Orthorhombic KBa2Ni3O6 from first principles

The starting structure is that of NaBa2Cu3O6 (Fmmm), with Cu replaced by Ni, and Na replaced by K.

Method
VASP relaxed the atoms and the lattice in PBE+U, with PBE PAW potentials (O, K_sv, Ni_pv, Ba_sv_GW), a 520 eV cutoff, Gaussian smearing of 0.05 eV, U = 6.2 eV on Ni d and 4×4×4 k-points along the computed cell's own vectors. r2SCAN was run once at that geometry, with no U, from the same starting spins. The spins are collinear and spin–orbit coupling is left out, so no moment has an orbital part. An atom's moment is the part within a sphere round it, so the atoms' moments needn't add up to the cell's. In a test, such moments on V to Ni lay typically 0.2 to 0.4 μB from measured ordered moments. In a test, a search of spin orders like the one below ended with antiparallel spins for three in four known antiferromagnets, and with parallel ones for seven in eight ferromagnets.

Computing times, on virtual CPUs of a shared server
Method | k-points | Work | Runs | Total CPU time
PBE+U (VASP) | 4×4×4 | 1 cell of 24 atoms, relaxed | 10 | 30 h
r2SCAN (VASP) | 4×4×4 | 1 cell of 24 atoms, fixed geometry | 1 | 2.6 h
A total includes any relaxation, mostly from another method's geometry, and further runs for band edges, spin states, other properties or references, whose cells and meshes can differ.

The PBE+U formation energy is against the pure elements, each relaxed by the same method but with no U on Ni. It includes the fitted corrections of Wang et al. (2021) that the Materials Project uses: −0.687 eV for each O and −2.541 eV for each Ni. In a test on known compounds, such values lay typically 0.05 eV per atom from measured enthalpies, and over 0.18 in one case of ten. It doesn't show whether the crystal is stable against other compounds.

Structure
The crystal is orthorhombic (Fmmm). Its 24-atom cell in extended XYZ format, in Å:
24
Lattice="0 5.59 7.5793 4.3119 0 7.5793 4.3119 5.59 0" pbc="T T T"
O 2.387 4.329 8.928
O 2.387 6.851 6.23
O 6.237 4.329 6.23
O 6.237 6.851 8.928
O 6.237 6.851 6.23
O 6.237 4.329 8.928
O 4.312 6.91 2.728
O 2.387 4.329 6.23
O 4.312 4.27 2.728
O 4.312 6.91 12.43
O 4.312 4.27 12.43
O 2.387 6.851 8.928
K 4.312 5.59 4.989
K 4.312 5.59 10.169
Ni 7.389 5.59 9.718
Ni 7.389 5.59 5.441
Ni 1.235 5.59 9.718
Ni 1.235 5.59 5.441
Ni 2.478 5.59 7.579
Ni 6.146 5.59 7.579
Ba 2.156 2.795 3.79
Ba 6.468 8.385 11.369
Ba 4.312 8.627 7.579
Ba 4.312 2.553 7.579

Spin moments in μB, in the same order of atoms:
PBE+U: 0.00 0.00 0.00 0.00 0.00 0.00 0.00 0.00 0.00 0.00 0.00 0.00 0.00 0.00 0.00 0.00 0.00 0.00 1.02 1.02 0.00 0.00 0.00 0.00
r2SCAN: 0.04 0.04 0.04 0.04 0.04 0.04 0.00 0.04 0.00 0.00 0.00 0.04 0.00 0.00 0.23 0.23 0.23 0.23 0.38 0.38 0.00 0.00 0.00 0.00

Results
Property | Method and value
Net spin moment of the 24-atom cell | PBE+U gives 2.00 μB, r2SCAN gives 2.00 μB
Formation energy | PBE+U gives −1.701 eV/atom
Volume | PBE+U gives 15.22 Å³ per atom

In PBE+U the state given has parallel spins, and a gap at the computed k-points. Its spins started with sizes of 1 μB on Ni. The crystal was first relaxed from a start with parallel spins, and one other pattern of signs was then tried at that geometry. The first state is the one given. The other had antiparallel spins that cancel, and lay within 1 meV per atom of Ni of it, above or below. So small a difference leaves the true order open. The relaxation kept the symmetry of the atoms and their starting spins. Any distortions of under 0.02 Å were then averaged out. r2SCAN reached another spin state than PBE+U did.